Tetragonal PtNi3AuZn3 from first principles

The starting structure is that of AuCu3 (Pm-3m), with Cu replaced by equal parts of Ni and Zn and half of the Au replaced by Pt in one ordered arrangement.

PBE: plane-wave DFT (GPAW), gave the structure
PET-OMat-S: machine-learned potential, relaxed for itself

Computing times, on virtual CPUs of a shared server
Method | k-points | One run
PBE (GPAW) | 11×11×5 | 6.5 min on 6 CPUs
PET-OMat-S | n/a | under 1 s on 1 CPU
One run is the wall time to compute the 8-atom cell from scratch, at fixed geometry with those k-points, plus any analysis of its bands, orbitals and charges, which differs between methods.

The density of states is a broadened average over interpolated bands, and can be 20% or more from the value at the Fermi level itself. The orbitals' densities at the program's own Fermi level add up to more than the PBE density of states. Two such values in three are over 10% too low, and some by half. The properties listed below are for a state with no moment on Ni. The k-mesh alone can make changes of about 3% in the density of states, so its trend here is hardly resolved. A review of the runs doubts the density of states, as the average over energy may be far from the value at the Fermi level itself, and can even change the other way.

Tetragonal, P-4m2 (No. 115), with a = 3.768 Å, c = 7.551 Å
Ni 2g (0, 1/2, 0.252), 1c (1/2, 1/2, 1/2)
Zn 1b (1/2, 1/2, 0), 2g (1/2, 0, 0.254)
Pt 1a (0, 0, 0)
Au 1d (0, 0, 1/2)

At 0 K, PET-OMat-S finds no imaginary vibration in a supercell of 32 atoms.

Property | PBE | PET-OMat-S
Formation energy (eV/atom) | −0.209 | −0.221
Volume per atom (Å³) | 13.40 | 13.35
Bulk modulus (GPa) | n/a | 156
Density of states at E_F (states/eV per atom) | 0.66 | n/a

It has no band gap in PBE, and the states at the Fermi level are mainly Ni d.